Relaxed structures: Mg2Hg2Se3Te

Biaxial strain was applied to Mg2Hg2Se3Te in the (11-20) plane. Positive strain is tensile. Indices refer to the conventional cell of the ordered crystal (R3m). The atoms and the rest of the lattice relaxed, so that the only stress is the imposed one.

Mg2Hg2Se3Te (R3m), relaxed in vdW-DF3-opt2 (Quantum ESPRESSO):
{"group": "R3m", "cell": {"a": 4.402, "c": 42.587}, "sites": [["Hg", "3a", 0, 0, 0.2479], ["Hg", "3a", 0, 0, 0.7537], ["Mg", "3a", 0, 0, 0.5024], ["Mg", "3a", 0, 0, 0.9964], ["Se", "3a", 0, 0, 0.1848], ["Se", "3a", 0, 0, 0.4417], ["Se", "3a", 0, 0, 0.9359], ["Te", "3a", 0, 0, 0.6871]]}

Mg2Hg2Se3Te (R3m), relaxed in r2SCANh (our DFT code):
{"group": "R3m", "cell": {"a": 4.375, "c": 42.476}, "sites": [["Hg", "3a", 0, 0, 0.248], ["Hg", "3a", 0, 0, 0.7536], ["Mg", "3a", 0, 0, 0.5021], ["Mg", "3a", 0, 0, 0.9963], ["Se", "3a", 0, 0, 0.1852], ["Se", "3a", 0, 0, 0.4416], ["Se", "3a", 0, 0, 0.9359], ["Te", "3a", 0, 0, 0.6874]]}

Mg2Hg2Se3Te (R3m), relaxed in HSE06 (our DFT code):
{"group": "R3m", "cell": {"a": 4.384, "c": 42.587}, "sites": [["Hg", "3a", 0, 0, 0.248], ["Hg", "3a", 0, 0, 0.7536], ["Mg", "3a", 0, 0, 0.502], ["Mg", "3a", 0, 0, 0.9963], ["Se", "3a", 0, 0, 0.1854], ["Se", "3a", 0, 0, 0.4414], ["Se", "3a", 0, 0, 0.9358], ["Te", "3a", 0, 0, 0.6875]]}

Mg2Hg2Se3Te (R3m), -2% biaxial strain in the (11-20) plane, relaxed in r2SCAN (our DFT code):
{"group": "Cm", "cell": {"a": 7.449, "b": 4.476, "c": 14.117, "beta": 100.13}, "sites": [["Hg", "2a", 0.2498, 0, 0.7449], ["Hg", "2a", 0.2609, 0.5, 0.2624], ["Mg", "2a", 0.0043, 0.5, 0.5079], ["Mg", "2a", 0.4987, 0.5, 0.9899], ["Se", "2a", 0.1813, 0, 0.5535], ["Se", "2a", 0.4308, 0.5, 0.8065], ["Se", "2a", 0.4413, 0, 0.3243], ["Te", "2a", 0.183, 0.5, 0.0607]]}

Mg2Hg2Se3Te (R3m), -2% biaxial strain in the (11-20) plane, relaxed in PBEsol (our DFT code):
{"group": "Cm", "cell": {"a": 7.409, "b": 4.455, "c": 14.025, "beta": 100.14}, "sites": [["Hg", "2a", 0.2481, 0, 0.745], ["Hg", "2a", 0.2601, 0.5, 0.2634], ["Mg", "2a", 0.0003, 0, 0.9894], ["Mg", "2a", 0.0057, 0.5, 0.5083], ["Se", "2a", 0.1821, 0, 0.5535], ["Se", "2a", 0.4288, 0.5, 0.805], ["Se", "2a", 0.4402, 0, 0.3234], ["Te", "2a", 0.1847, 0.5, 0.0619]]}

Mg2Hg2Se3Te (R3m), -2% biaxial strain in the (11-20) plane, relaxed in r2SCANh (our DFT code):
{"group": "Cm", "cell": {"a": 7.427, "b": 4.462, "c": 14.095, "beta": 100.12}, "sites": [["Hg", "2a", 0.2502, 0, 0.7449], ["Hg", "2a", 0.2611, 0.5, 0.2623], ["Mg", "2a", 0.0041, 0.5, 0.5077], ["Mg", "2a", 0.4983, 0.5, 0.9897], ["Se", "2a", 0.1813, 0, 0.5539], ["Se", "2a", 0.431, 0.5, 0.8064], ["Se", "2a", 0.4413, 0, 0.3241], ["Te", "2a", 0.1827, 0.5, 0.0611]]}

Mg2Hg2Se3Te (R3m), -2% biaxial strain in the (11-20) plane, relaxed in HSE06 (our DFT code):
{"group": "Cm", "cell": {"a": 7.442, "b": 4.468, "c": 14.131, "beta": 100.11}, "sites": [["Hg", "2a", 0.2494, 0, 0.745], ["Hg", "2a", 0.2596, 0.5, 0.2622], ["Mg", "2a", 0.0045, 0.5, 0.5073], ["Mg", "2a", 0.4991, 0.5, 0.9897], ["Se", "2a", 0.1822, 0, 0.5544], ["Se", "2a", 0.4308, 0.5, 0.8064], ["Se", "2a", 0.4405, 0, 0.3238], ["Te", "2a", 0.1839, 0.5, 0.0612]]}

Mg2Hg2Se3Te (R3m), -1% biaxial strain in the (11-20) plane, relaxed in r2SCAN (our DFT code):
{"group": "Cm", "cell": {"a": 7.525, "b": 4.431, "c": 14.261, "beta": 100.13}, "sites": [["Hg", "2a", 0.2487, 0, 0.7444], ["Hg", "2a", 0.2573, 0.5, 0.2616], ["Mg", "2a", 0.0032, 0.5, 0.5071], ["Mg", "2a", 0.4974, 0.5, 0.9895], ["Se", "2a", 0.1833, 0, 0.5544], ["Se", "2a", 0.4334, 0.5, 0.8071], ["Se", "2a", 0.4416, 0, 0.3246], ["Te", "2a", 0.1852, 0.5, 0.0613]]}

Mg2Hg2Se3Te (R3m), -1% biaxial strain in the (11-20) plane, relaxed in PBEsol (our DFT code):
{"group": "Cm", "cell": {"a": 7.484, "b": 4.409, "c": 14.168, "beta": 100.14}, "sites": [["Hg", "2a", 0.2485, 0, 0.7446], ["Hg", "2a", 0.2567, 0.5, 0.2626], ["Mg", "2a", 0.0038, 0.5, 0.5075], ["Mg", "2a", 0.4981, 0.5, 0.989], ["Se", "2a", 0.1836, 0, 0.5546], ["Se", "2a", 0.4325, 0.5, 0.8056], ["Se", "2a", 0.4405, 0, 0.3237], ["Te", "2a", 0.1862, 0.5, 0.0625]]}

Mg2Hg2Se3Te (R3m), -1% biaxial strain in the (11-20) plane, relaxed in r2SCANh (our DFT code):
{"group": "Cm", "cell": {"a": 7.503, "b": 4.418, "c": 14.238, "beta": 100.12}, "sites": [["Hg", "2a", 0.2492, 0, 0.7444], ["Hg", "2a", 0.2569, 0.5, 0.2615], ["Mg", "2a", 0.0031, 0.5, 0.5069], ["Mg", "2a", 0.4974, 0.5, 0.9894], ["Se", "2a", 0.1834, 0, 0.5548], ["Se", "2a", 0.4336, 0.5, 0.807], ["Se", "2a", 0.4412, 0, 0.3244], ["Te", "2a", 0.1853, 0.5, 0.0617]]}

Mg2Hg2Se3Te (R3m), -1% biaxial strain in the (11-20) plane, relaxed in HSE06 (our DFT code):
{"group": "Cm", "cell": {"a": 7.518, "b": 4.425, "c": 14.275, "beta": 100.11}, "sites": [["Hg", "2a", 0.249, 0, 0.7445], ["Hg", "2a", 0.2561, 0.5, 0.2615], ["Mg", "2a", 0.0032, 0.5, 0.5066], ["Mg", "2a", 0.4978, 0.5, 0.9893], ["Se", "2a", 0.1839, 0, 0.5552], ["Se", "2a", 0.4337, 0.5, 0.8069], ["Se", "2a", 0.4406, 0, 0.3241], ["Te", "2a", 0.1858, 0.5, 0.0618]]}

Mg2Hg2Se3Te (R3m), +1% biaxial strain in the (11-20) plane, relaxed in r2SCAN (our DFT code):
{"group": "Cm", "cell": {"a": 7.677, "b": 4.347, "c": 14.549, "beta": 100.13}, "sites": [["Hg", "2a", 0.2491, 0, 0.7399], ["Hg", "2a", 0.2532, 0.5, 0.2565], ["Mg", "2a", 0.0047, 0, 0.0112], ["Mg", "2a", 0.4988, 0, 0.4942], ["Se", "2a", 0.0578, 0.5, 0.6749], ["Se", "2a", 0.0621, 0, 0.1917], ["Se", "2a", 0.3134, 0.5, 0.444], ["Te", "2a", 0.3109, 0, 0.9376]]}

Mg2Hg2Se3Te (R3m), +1% biaxial strain in the (11-20) plane, relaxed in PBEsol (our DFT code):
{"group": "Cm", "cell": {"a": 7.635, "b": 4.322, "c": 14.455, "beta": 100.14}, "sites": [["Hg", "2a", 0.2472, 0, 0.7438], ["Hg", "2a", 0.2516, 0.5, 0.261], ["Mg", "2a", 0.0009, 0.5, 0.506], ["Mg", "2a", 0.4946, 0.5, 0.9884], ["Se", "2a", 0.1866, 0, 0.5564], ["Se", "2a", 0.4377, 0.5, 0.8067], ["Se", "2a", 0.4422, 0, 0.3241], ["Te", "2a", 0.1891, 0.5, 0.0636]]}

Mg2Hg2Se3Te (R3m), +1% biaxial strain in the (11-20) plane, relaxed in r2SCANh (our DFT code):
{"group": "Cm", "cell": {"a": 7.654, "b": 4.335, "c": 14.526, "beta": 100.12}, "sites": [["Hg", "2a", 0.2492, 0, 0.74], ["Hg", "2a", 0.2531, 0.5, 0.2565], ["Mg", "2a", 0.0048, 0, 0.0113], ["Mg", "2a", 0.4988, 0, 0.4944], ["Se", "2a", 0.0579, 0.5, 0.6751], ["Se", "2a", 0.0622, 0, 0.1919], ["Se", "2a", 0.3132, 0.5, 0.4435], ["Te", "2a", 0.3109, 0, 0.9373]]}

Mg2Hg2Se3Te (R3m), +1% biaxial strain in the (11-20) plane, relaxed in HSE06 (our DFT code):
{"group": "Cm", "cell": {"a": 7.67, "b": 4.345, "c": 14.563, "beta": 100.11}, "sites": [["Hg", "2a", 0.2473, 0, 0.7437], ["Hg", "2a", 0.2514, 0.5, 0.2601], ["Mg", "2a", 0.0009, 0.5, 0.5053], ["Mg", "2a", 0.4949, 0.5, 0.9887], ["Se", "2a", 0.1867, 0, 0.5569], ["Se", "2a", 0.4378, 0.5, 0.808], ["Se", "2a", 0.4422, 0, 0.3245], ["Te", "2a", 0.1888, 0.5, 0.0628]]}

Mg2Hg2Se3Te (R3m), +2% biaxial strain in the (11-20) plane, relaxed in r2SCAN (our DFT code):
{"group": "Cm", "cell": {"a": 7.753, "b": 4.309, "c": 14.693, "beta": 100.13}, "sites": [["Hg", "2a", 0.2513, 0, 0.7406], ["Hg", "2a", 0.2542, 0.5, 0.2569], ["Mg", "2a", 0.0058, 0, 0.0114], ["Mg", "2a", 0.4996, 0, 0.4948], ["Se", "2a", 0.0571, 0.5, 0.6747], ["Se", "2a", 0.0604, 0, 0.1912], ["Se", "2a", 0.3121, 0.5, 0.4432], ["Te", "2a", 0.3095, 0, 0.9372]]}

Mg2Hg2Se3Te (R3m), +2% biaxial strain in the (11-20) plane, relaxed in PBEsol (our DFT code):
{"group": "Cm", "cell": {"a": 7.711, "b": 4.282, "c": 14.598, "beta": 100.14}, "sites": [["Hg", "2a", 0.2463, 0, 0.7434], ["Hg", "2a", 0.2497, 0.5, 0.2603], ["Mg", "2a", 0.4932, 0.5, 0.9881], ["Mg", "2a", 0.4998, 0, 0.5054], ["Se", "2a", 0.1878, 0, 0.5573], ["Se", "2a", 0.4396, 0.5, 0.8072], ["Se", "2a", 0.4432, 0, 0.3242], ["Te", "2a", 0.1904, 0.5, 0.0641]]}

Mg2Hg2Se3Te (R3m), +2% biaxial strain in the (11-20) plane, relaxed in vdW-DF3-opt2 (Quantum ESPRESSO):
{"group": "Cm", "cell": {"a": 7.777, "b": 4.318, "c": 14.71, "beta": 100.15}, "sites": [["Hg", "2a", 0.2458, 0, 0.743], ["Hg", "2a", 0.2484, 0.5, 0.2598], ["Mg", "2a", 0.0005, 0.5, 0.5058], ["Mg", "2a", 0.4941, 0.5, 0.9886], ["Se", "2a", 0.1878, 0, 0.5559], ["Se", "2a", 0.44, 0.5, 0.8088], ["Se", "2a", 0.4429, 0, 0.3256], ["Te", "2a", 0.1905, 0.5, 0.0624]]}

Mg2Hg2Se3Te (R3m), +2% biaxial strain in the (11-20) plane, relaxed in r2SCANh (our DFT code):
{"group": "Cm", "cell": {"a": 7.73, "b": 4.297, "c": 14.67, "beta": 100.12}, "sites": [["Hg", "2a", 0.2458, 0, 0.7431], ["Hg", "2a", 0.2487, 0.5, 0.2594], ["Mg", "2a", 0.0004, 0.5, 0.5051], ["Mg", "2a", 0.4941, 0.5, 0.9885], ["Se", "2a", 0.1881, 0, 0.5572], ["Se", "2a", 0.4396, 0.5, 0.8086], ["Se", "2a", 0.4429, 0, 0.3251], ["Te", "2a", 0.1906, 0.5, 0.0631]]}

Mg2Hg2Se3Te (R3m), +2% biaxial strain in the (11-20) plane, relaxed in HSE06 (our DFT code):
{"group": "Cm", "cell": {"a": 7.746, "b": 4.309, "c": 14.708, "beta": 100.11}, "sites": [["Hg", "2a", 0.2503, 0, 0.7405], ["Hg", "2a", 0.2535, 0.5, 0.2566], ["Mg", "2a", 0.0064, 0, 0.0116], ["Mg", "2a", 0.5, 0, 0.4952], ["Se", "2a", 0.0569, 0.5, 0.6753], ["Se", "2a", 0.0605, 0, 0.1916], ["Se", "2a", 0.3123, 0.5, 0.4424], ["Te", "2a", 0.3101, 0, 0.9368]]}

Mg2Hg2Se3Te (R3m), +2% biaxial strain in the (11-20) plane, other dimensions held, relaxed in r2SCAN (our DFT code):
{"group": "Cm", "cell": {"a": 7.753, "b": 4.388, "c": 14.693, "beta": 100.13}, "sites": [["Hg", "2a", 0.2472, 0, 0.7437], ["Hg", "2a", 0.2515, 0.5, 0.2599], ["Mg", "2a", 0.001, 0.5, 0.5054], ["Mg", "2a", 0.495, 0.5, 0.989], ["Se", "2a", 0.1864, 0, 0.5565], ["Se", "2a", 0.4378, 0.5, 0.8084], ["Se", "2a", 0.4424, 0, 0.3248], ["Te", "2a", 0.1886, 0.5, 0.0622]]}

Mg2Hg2Se3Te (R3m), +2% biaxial strain in the (11-20) plane, other dimensions held, relaxed in PBEsol (our DFT code):
{"group": "Cm", "cell": {"a": 7.711, "b": 4.365, "c": 14.598, "beta": 100.14}, "sites": [["Hg", "2a", 0.248, 0, 0.7392], ["Hg", "2a", 0.2524, 0.5, 0.2559], ["Mg", "2a", 0.0055, 0, 0.0114], ["Mg", "2a", 0.4993, 0, 0.4944], ["Se", "2a", 0.0578, 0.5, 0.6764], ["Se", "2a", 0.0624, 0, 0.1932], ["Se", "2a", 0.3135, 0.5, 0.443], ["Te", "2a", 0.3112, 0, 0.9365]]}

Mg2Hg2Se3Te (R3m), +2% biaxial strain in the (11-20) plane, other dimensions held, relaxed in r2SCANh (our DFT code):
{"group": "Cm", "cell": {"a": 7.73, "b": 4.376, "c": 14.67, "beta": 100.12}, "sites": [["Hg", "2a", 0.2486, 0, 0.7402], ["Hg", "2a", 0.2528, 0.5, 0.2563], ["Mg", "2a", 0.005, 0, 0.0111], ["Mg", "2a", 0.499, 0, 0.4947], ["Se", "2a", 0.0578, 0.5, 0.6754], ["Se", "2a", 0.0622, 0, 0.1918], ["Se", "2a", 0.3133, 0.5, 0.443], ["Te", "2a", 0.3112, 0, 0.9374]]}

Mg2Hg2Se3Te (R3m), +2% biaxial strain in the (11-20) plane, other dimensions held, relaxed in HSE06 (our DFT code):
{"group": "Cm", "cell": {"a": 7.746, "b": 4.384, "c": 14.708, "beta": 100.11}, "sites": [["Hg", "2a", 0.2475, 0, 0.7439], ["Hg", "2a", 0.2518, 0.5, 0.2599], ["Mg", "2a", 0.0008, 0.5, 0.505], ["Mg", "2a", 0.4948, 0.5, 0.9888], ["Se", "2a", 0.1866, 0, 0.5574], ["Se", "2a", 0.4378, 0.5, 0.8081], ["Se", "2a", 0.4423, 0, 0.3242], ["Te", "2a", 0.1885, 0.5, 0.0627]]}
